Sr2Ca2Zn3 (R-3m)

The starting structure is a calculated one from the Alexandria database (agm005558659).

How was it computed?
VASP relaxed the cell in r2SCAN, with PBE PAW potentials (Ca_sv, Zn, Sr_sv), a 450 eV cutoff, Gaussian smearing of 0.1 eV. That geometry also served for the hybrid HSE06 (VASP). A copy was also relaxed with PBEsol (VASP) and the machine-learned potential PET-OMat-S.

Computing times, on virtual CPUs of a shared Intel Xeon server
Method | k-points | One run
r2SCAN (VASP) | 9×9×9 | not given
r2SCAN (GPAW) | 9×9×9 | 86 min on 8 CPUs
PBEsol (VASP) | 9×9×9 | not given
HSE06 (VASP) | 8×8×8 | not given
HSE12 (VASP) | 8×8×8 | not given
PET-OMat-S | n/a | under 1 s on 1 CPU
One run is the wall time to compute the 7-atom cell from scratch, at fixed geometry with those k-points, plus any analysis of its bands, orbitals and charges, which differs between methods. HSE06 (VASP) takes its exact exchange from every second k-point along each axis. HSE12 (VASP) takes its exact exchange from every second k-point along each axis.

HSE06 tends to make a metal's bands too wide and its moments too large, so a GGA is often nearer to measurement. The density of states is a broadened average over interpolated bands, and can be 20% or more from the value at the Fermi level itself.

Where are the atoms?
The crystal is trigonal, R-3m (No. 166, hexagonal axes), with a = 5.257 Å, c = 26.888 Å. Its sites are Ca 6c (0, 0, 0.3710); Zn 3a (0, 0, 0), 6c (0, 0, 0.2560); Sr 6c (0, 0, 0.1225).

What does the calculation predict?
Property | r2SCAN | HSE06 | PBEsol | PET-OMat-S
Formation energy (eV/atom) | −0.140 | n/a | −0.115 | −0.145
Volume per atom (Å³) | 30.65 | n/a | 29.46 | 31.65
Bulk modulus (GPa) | n/a | n/a | n/a | 20
Density of states at E_F (states/eV per atom) | 0.68 | 0.56 | 0.75 | n/a

It has no band gap in r2SCAN. It has none in HSE06 or HSE12 either.

What is known of its stability?
At 0 K, PET-OMat-S finds no imaginary vibration in a supercell of 28 atoms.